Relaxed structures: Mg2Zn3O5

In Mg2Zn3O5, one Zn atom in 9 (site 2 of 3) was replaced by Al, Ga or Cd. All runs used one cell of 30 atoms, in which the atoms and the lattice relaxed.

Al substituting for Zn (site 2 of 3) in Mg2Zn3O5 (R3m), 1 in 9, relaxed in PBE (VASP):
30
Lattice="-0.0013 -5.6637 0.001 -4.9042 -2.8329 -0.001 1.6303 -0.9413 -13.2828" pbc="T T T"
Zn -1.643 -6.606 -13.27
Zn -3.271 -3.776 -13.27
Zn -0.006 -3.771 -13.27
O -1.628 -6.598 -11.293
O -3.284 -3.768 -11.293
O -0.005 -3.788 -11.293
Zn -3.266 -7.546 -10.6
Zn -1.646 -4.714 -10.594
Zn -0.003 -1.895 -10.6
O -3.272 -7.55 -8.585
O -1.64 -4.718 -8.575
O -0.003 -1.888 -8.585
Mg -3.276 -5.665 -7.985
Mg -0.001 -5.664 -7.988
Mg -1.638 -2.827 -7.985
O -3.282 -5.669 -5.961
O 0.007 -5.668 -5.963
O -1.637 -2.82 -5.961
Mg -1.637 -6.596 -5.345
Mg -3.262 -3.781 -5.346
Mg -0.012 -3.781 -5.345
O -1.636 -6.425 -3.306
O -3.113 -3.867 -3.306
O -0.159 -3.867 -3.306
Al -1.636 -4.72 -2.655
Zn -3.271 -7.552 -2.647
Zn -0.001 -1.888 -2.647
O -1.636 -4.72 -0.86
O -3.271 -7.552 -0.685
O -0.001 -1.887 -0.685

Ga substituting for Zn (site 2 of 3) in Mg2Zn3O5 (R3m), 1 in 9, relaxed in PBE (VASP):
30
Lattice="-0.0011 -5.68 0.0009 -4.9185 -2.8409 -0.0009 1.6355 -0.9443 -13.3284" pbc="T T T"
Zn -1.66 -6.633 -13.298
Zn -3.269 -3.793 -13.298
Zn -0.005 -3.767 -13.298
O -1.637 -6.621 -11.312
O -3.288 -3.782 -11.312
O -0.004 -3.793 -11.312
Zn -3.279 -7.57 -10.633
Zn -1.647 -4.73 -10.631
Zn -0.003 -1.896 -10.633
O -3.281 -7.573 -8.617
O -1.643 -4.732 -8.613
O -0.002 -1.893 -8.617
Mg -3.283 -5.68 -8.023
Mg -0.001 -5.68 -8.024
Mg -1.641 -2.838 -8.023
O -3.285 -5.682 -6.004
O 0.002 -5.682 -6.005
O -1.641 -2.835 -6.004
Mg -1.642 -6.622 -5.386
Mg -3.277 -3.788 -5.387
Mg -0.005 -3.788 -5.386
O -1.642 -6.533 -3.35
O -3.2 -3.833 -3.351
O -0.082 -3.833 -3.35
Ga -1.641 -4.733 -2.66
Zn -3.281 -7.574 -2.643
Zn -0.001 -1.892 -2.643
O -1.641 -4.733 -0.765
O -3.281 -7.574 -0.671
O -0.001 -1.893 -0.671

Cd substituting for Zn (site 2 of 3) in Mg2Zn3O5 (R3m), 1 in 9, relaxed in PBE (VASP):
30
Lattice="-0.0003 -5.7001 0.0001 -4.9363 -2.8503 -0.0001 1.6449 -0.9497 -13.4264" pbc="T T T"
Zn -1.672 -6.666 -13.37
Zn -3.268 -3.814 -13.37
Zn 0 -3.77 -13.37
O -1.659 -6.659 -11.366
O -3.28 -3.807 -11.365
O 0.001 -3.784 -11.366
Zn -3.302 -7.606 -10.697
Zn -1.636 -4.756 -10.705
Zn -0.001 -1.888 -10.697
O -3.294 -7.602 -8.694
O -1.643 -4.751 -8.706
O 0 -1.897 -8.694
Mg -3.287 -5.698 -8.089
Mg -0.005 -5.698 -8.082
Mg -1.646 -2.855 -8.089
O -3.277 -5.692 -6.092
O -0.014 -5.692 -6.088
O -1.646 -2.866 -6.092
Mg -1.646 -6.671 -5.44
Mg -3.308 -3.79 -5.44
Mg 0.017 -3.789 -5.44
O -1.646 -6.803 -3.458
O -3.423 -3.724 -3.459
O 0.132 -3.723 -3.458
Zn -3.292 -7.601 -2.686
Cd -1.645 -4.75 -2.673
Zn 0 -1.899 -2.686
O -3.292 -7.601 -0.662
O 0 -1.899 -0.662
O -1.647 -4.75 -0.471
